Relaxed structures: Sr3Cr2O8

In Sr3Cr2O8, every O atom was replaced by C, N or S. Each began in the structure of Sr3Cr2O8, and the atoms and the lattice relaxed within its symmetry.

Sr3Cr2C8 (R-3m), relaxed in PBEsol (VASP):
{"group": "R-3m", "cell": {"a": 4.804, "c": 27.645}, "sites": [["C", "6c", 0, 0, 0.3548], ["C", "18h", 0.1037, 0.2075, 0.099], ["Cr", "6c", 0, 0, 0.4152], ["Sr", "3a", 0, 0, 0], ["Sr", "6c", 0, 0, 0.202]]}

Sr3Cr2N8 (R-3m), spin-polarized, relaxed in PBEsol (VASP):
{"group": "R-3m", "cell": {"a": 5.573, "c": 20.964}, "sites": [["Cr", "6c", 0, 0, 0.4075], ["N", "6c", 0, 0, 0.3254], ["N", "18h", 0.003, 0.5015, 0.2306], ["Sr", "3a", 0, 0, 0], ["Sr", "6c", 0, 0, 0.2029]]}

Sr3Cr2S8 (R-3m), spin-polarized, unstable to distortion according to a learned potential, relaxed in PBEsol (VASP):
{"group": "R-3m", "cell": {"a": 6.359, "c": 25.091}, "sites": [["Cr", "6c", 0, 0, 0.4068], ["S", "6c", 0, 0, 0.3236], ["S", "18h", 0.0177, 0.5089, 0.7721], ["Sr", "3a", 0, 0, 0], ["Sr", "6c", 0, 0, 0.2094]]}

Sr3Cr2N8 (R-3m), held on the lattice of Sr3Cr2O8, spin-polarized, relaxed in r2SCAN (VASP):
{"group": "R-3m", "cell": {"a": 5.568, "c": 20.26}, "sites": [["Cr", "6c", 0, 0, 0.4088], ["N", "6c", 0, 0, 0.3243], ["N", "18h", 0.0006, 0.5003, 0.7699], ["Sr", "3a", 0, 0, 0], ["Sr", "6c", 0, 0, 0.2024]]}

Sr3Cr2N8 (R-3m), held on the lattice of Sr3Cr2O8, spin-polarized, relaxed in PBEsol (VASP):
{"group": "R-3m", "cell": {"a": 5.519, "c": 20.129}, "sites": [["Cr", "6c", 0, 0, 0.4088], ["N", "6c", 0, 0, 0.3245], ["N", "18h", 0.0009, 0.5004, 0.7706], ["Sr", "3a", 0, 0, 0], ["Sr", "6c", 0, 0, 0.2025]]}
